Relaxed structures: ScCu2InO4

Biaxial strain was applied to ScCu2InO4 in the (001) plane. Positive strain is tensile. Indices refer to the conventional cell of the ordered crystal (P2/m). On the hexagonal axes of the simpler crystal in which Sc and In aren't told apart, (001) is of the type {0001}. The atoms and the rest of the lattice relaxed, so that the only stress is the imposed one.

ScCu2InO4 (P2/m), relaxed in revPBE (SIESTA):
{"group": "P2/m", "cell": {"a": 5.801, "b": 3.329, "c": 6.14, "beta": 107.85}, "sites": [["Cu", "1a", 0, 0, 0], ["Cu", "1e", 0.5, 0.5, 0], ["In", "1g", 0.5, 0, 0.5], ["O", "2m", 0.0966, 0, 0.321], ["O", "2n", 0.3825, 0.5, 0.6806], ["Sc", "1f", 0, 0.5, 0.5]]}

ScCu2InO4 (P2/m), -1% biaxial strain in the (001) plane, relaxed in PBE (VASP):
{"group": "P2/m", "cell": {"a": 5.689, "b": 3.27, "c": 6.112, "beta": 107.67}, "sites": [["Cu", "1a", 0, 0, 0], ["Cu", "1e", 0.5, 0.5, 0], ["In", "1g", 0.5, 0, 0.5], ["O", "2m", 0.0974, 0, 0.3182], ["O", "2n", 0.3859, 0.5, 0.6833], ["Sc", "1f", 0, 0.5, 0.5]]}

ScCu2InO4 (P2/m), -1% biaxial strain in the (001) plane, relaxed in revPBE (SIESTA):
{"group": "P2/m", "cell": {"a": 5.743, "b": 3.295, "c": 6.165, "beta": 107.53}, "sites": [["Cu", "1a", 0, 0, 0], ["Cu", "1e", 0.5, 0.5, 0], ["In", "1g", 0.5, 0, 0.5], ["O", "2m", 0.0961, 0, 0.3196], ["O", "2n", 0.3827, 0.5, 0.6823], ["Sc", "1f", 0, 0.5, 0.5]]}

ScCu2InO4 (P2/m), -0.5% biaxial strain in the (001) plane, relaxed in PBE (VASP):
{"group": "P2/m", "cell": {"a": 5.718, "b": 3.286, "c": 6.099, "beta": 107.82}, "sites": [["Cu", "1a", 0, 0, 0], ["Cu", "1e", 0.5, 0.5, 0], ["In", "1g", 0.5, 0, 0.5], ["O", "2m", 0.0976, 0, 0.3189], ["O", "2n", 0.3857, 0.5, 0.6824], ["Sc", "1f", 0, 0.5, 0.5]]}

ScCu2InO4 (P2/m), -0.5% biaxial strain in the (001) plane, relaxed in revPBE (SIESTA):
{"group": "P2/m", "cell": {"a": 5.772, "b": 3.312, "c": 6.153, "beta": 107.69}, "sites": [["Cu", "1a", 0, 0, 0], ["Cu", "1e", 0.5, 0.5, 0], ["In", "1g", 0.5, 0, 0.5], ["O", "2m", 0.0964, 0, 0.3203], ["O", "2n", 0.3826, 0.5, 0.6814], ["Sc", "1f", 0, 0.5, 0.5]]}

ScCu2InO4 (P2/m), +0.5% biaxial strain in the (001) plane, relaxed in PBE (VASP):
{"group": "P2/m", "cell": {"a": 5.775, "b": 3.319, "c": 6.072, "beta": 108.13}, "sites": [["Cu", "1a", 0, 0, 0], ["Cu", "1e", 0.5, 0.5, 0], ["In", "1g", 0.5, 0, 0.5], ["O", "2m", 0.0981, 0, 0.3204], ["O", "2n", 0.3854, 0.5, 0.6807], ["Sc", "1f", 0, 0.5, 0.5]]}

ScCu2InO4 (P2/m), +0.5% biaxial strain in the (001) plane, relaxed in revPBE (SIESTA):
{"group": "P2/m", "cell": {"a": 5.83, "b": 3.345, "c": 6.127, "beta": 107.99}, "sites": [["Cu", "1a", 0, 0, 0], ["Cu", "1e", 0.5, 0.5, 0], ["In", "1g", 0.5, 0, 0.5], ["O", "2m", 0.0968, 0, 0.3217], ["O", "2n", 0.3823, 0.5, 0.6797], ["Sc", "1f", 0, 0.5, 0.5]]}

ScCu2InO4 (P2/m), +1% biaxial strain in the (001) plane, relaxed in PBE (VASP):
{"group": "P2/m", "cell": {"a": 5.804, "b": 3.336, "c": 6.059, "beta": 108.28}, "sites": [["Cu", "1a", 0, 0, 0], ["Cu", "1e", 0.5, 0.5, 0], ["In", "1g", 0.5, 0, 0.5], ["O", "2m", 0.0984, 0, 0.3212], ["O", "2n", 0.3851, 0.5, 0.6798], ["Sc", "1f", 0, 0.5, 0.5]]}

ScCu2InO4 (P2/m), +1% biaxial strain in the (001) plane, relaxed in revPBE (SIESTA):
{"group": "P2/m", "cell": {"a": 5.859, "b": 3.362, "c": 6.115, "beta": 108.14}, "sites": [["Cu", "1a", 0, 0, 0], ["Cu", "1e", 0.5, 0.5, 0], ["In", "1g", 0.5, 0, 0.5], ["O", "2m", 0.0971, 0, 0.3224], ["O", "2n", 0.3821, 0.5, 0.6789], ["Sc", "1f", 0, 0.5, 0.5]]}

ScCu2InO4 (P2/m), +1% biaxial strain in the (001) plane, other dimensions held, relaxed in PBE (VASP):
{"group": "P2/m", "cell": {"a": 5.804, "b": 3.336, "c": 6.091, "beta": 108.14}, "sites": [["Cu", "1a", 0, 0, 0], ["Cu", "1e", 0.5, 0.5, 0], ["In", "1g", 0.5, 0, 0.5], ["O", "2m", 0.0982, 0, 0.3206], ["O", "2n", 0.3853, 0.5, 0.6804], ["Sc", "1f", 0, 0.5, 0.5]]}

ScCu2InO4 (P2/m), +1% biaxial strain in the (001) plane, other dimensions held, relaxed in revPBE (SIESTA):
{"group": "P2/m", "cell": {"a": 5.859, "b": 3.362, "c": 6.148, "beta": 108.01}, "sites": [["Cu", "1a", 0, 0, 0], ["Cu", "1e", 0.5, 0.5, 0], ["In", "1g", 0.5, 0, 0.5], ["O", "2m", 0.0969, 0, 0.3219], ["O", "2n", 0.3822, 0.5, 0.6795], ["Sc", "1f", 0, 0.5, 0.5]]}
